Crystal record: Rb2SnCl6 (P4/mnc)

This crystal was modelled from K2SnCl6 (P4/mnc) by replacing K by Rb.

VASP relaxed the cell in PBE, with PBE PAW potentials (Cl, Rb_sv, Sn_d), a 450 eV cutoff, Gaussian smearing of 0.02 eV. That geometry also served for the hybrid PBE0 (VASP). A copy was also relaxed with the machine-learned potential MACE-MPA-0.

Computing times, on virtual CPUs of a shared server
Method | k-points | One run
PBE (VASP) | 3×3×2 | 4.5 min on 1 CPU
PBE0 (VASP) | 2×2×1 | 4.3 min on 2 CPUs
MACE-MPA-0 | n/a | under 1 s on 1 CPU
One run is the wall time to compute the 18-atom cell from scratch, at fixed geometry with those k-points, plus any analysis of its bands, orbitals and charges, which differs between methods.

The crystal is tetragonal (P4/mnc). Its primitive cell in extended XYZ format, in Å:
18
Lattice="0 7.3639 0 0 0 7.3639 10.4674 0 0" pbc="T T T"
Cl 2.76 3.682 3.682
Cl 0 5.515 5.723
Cl 0 1.641 5.515
Cl 7.994 0 0
Cl 0 1.849 1.641
Cl 5.234 2.041 1.833
Cl 5.234 5.323 5.531
Cl 5.234 1.833 5.323
Cl 7.707 3.682 3.682
Cl 5.234 5.531 2.041
Cl 2.474 0 0
Cl 0 5.723 1.849
Rb 2.617 0 3.682
Rb 7.851 0 3.682
Rb 7.851 3.682 0
Rb 2.617 3.682 0
Sn 5.234 3.682 3.682
Sn 0 0 0

Sn has 6 Cl at 2.47 Å.

Method | Band gap (eV) | Formation energy (eV/atom) | Volume per atom (Å³) | Harmonic-mean electron mass (m_e)
PBE | 2.56 | −1.515 | 31.53 | 0.592
PBE0 | 4.58 | n/a | n/a | n/a
MACE-MPA-0 | n/a | −1.621 | 31.84 | n/a

In PBE the gap is direct; the valence edge is mainly Cl p; the conduction edge is mainly Sn s and Cl p.

A sample of this composition has been made, with a cell that fits Fm-3m (Hasan et al., 2025).

At 0 K, MACE-MPA-0 finds a vibration that is very soft or unstable.